Relaxed structures: Mn2Pd3Al

In Mn2Pd3Al, the spins of the Mn atoms were started parallel, alternating in sign from one plane of Mn to the next, or absent. The atoms, the lattice and the sizes of the moments relaxed in each state.

Mn2Pd3Al (P4mm), spins ferromagnetic, unstable to distortion according to a learned potential, relaxed in PBEsol (GPAW):
{"group": "P4mm", "cell": {"a": 3.195, "c": 8.414}, "sites": [["Al", "1b", 0.5, 0.5, 0.8291], ["Mn", "1a", 0, 0, 0.0053], ["Mn", "1b", 0.5, 0.5, 0.4889], ["Pd", "1a", 0, 0, 0.3361], ["Pd", "1a", 0, 0, 0.6757], ["Pd", "1b", 0.5, 0.5, 0.1454]]}

Mn2Pd3Al (P4mm), spins alternating (001) planes, relaxed in PBEsol (GPAW):
{"group": "P4mm", "cell": {"a": 3.222, "c": 8.31}, "sites": [["Al", "1b", 0.5, 0.5, 0.8283], ["Mn", "1a", 0, 0, 0.0049], ["Mn", "1b", 0.5, 0.5, 0.4881], ["Pd", "1a", 0, 0, 0.3362], ["Pd", "1a", 0, 0, 0.6765], ["Pd", "1b", 0.5, 0.5, 0.1464]]}

Mn2Pd3Al (started in P4mm), spins alternating (110) planes, relaxed in PBEsol (GPAW):
{"group": "Cmm2", "cell": {"a": 4.449, "b": 4.455, "c": 8.647}, "sites": [["Al", "2b", 0, 0.5, 0.1721], ["Mn", "2a", 0, 0, 0.998], ["Mn", "2b", 0, 0.5, 0.5095], ["Pd", "2a", 0, 0, 0.3228], ["Pd", "2a", 0, 0, 0.6633], ["Pd", "2b", 0, 0.5, 0.854]]}

Mn2Pd3Al (started in P4mm), spins alternating (101) planes, relaxed in PBEsol (GPAW):
{"group": "Pm", "cell": {"a": 5.571, "b": 3.678, "c": 8.706, "beta": 108.64}, "sites": [["Al", "1b", 0.3369, 0.5, 0.173], ["Al", "1b", 0.8372, 0.5, 0.1731], ["Mn", "1a", 0.4995, 0, 0.9944], ["Mn", "1a", 0.9993, 0, 0.9941], ["Mn", "1b", 0.0044, 0.5, 0.5127], ["Mn", "1b", 0.5045, 0.5, 0.5127], ["Pd", "1a", 0.1607, 0, 0.3241], ["Pd", "1a", 0.3321, 0, 0.6628], ["Pd", "1a", 0.6604, 0, 0.3241], ["Pd", "1a", 0.8321, 0, 0.663], ["Pd", "1b", 0.1765, 0.5, 0.8526], ["Pd", "1b", 0.676, 0.5, 0.8527]]}

Mn2Pd3Al (P4mm), no spin, relaxed in PBEsol (GPAW):
{"group": "P4mm", "cell": {"a": 2.671, "c": 11.002}, "sites": [["Al", "1b", 0.5, 0.5, 0.835], ["Mn", "1a", 0, 0, 0.9944], ["Mn", "1b", 0.5, 0.5, 0.497], ["Pd", "1a", 0, 0, 0.3411], ["Pd", "1a", 0, 0, 0.6648], ["Pd", "1b", 0.5, 0.5, 0.1481]]}
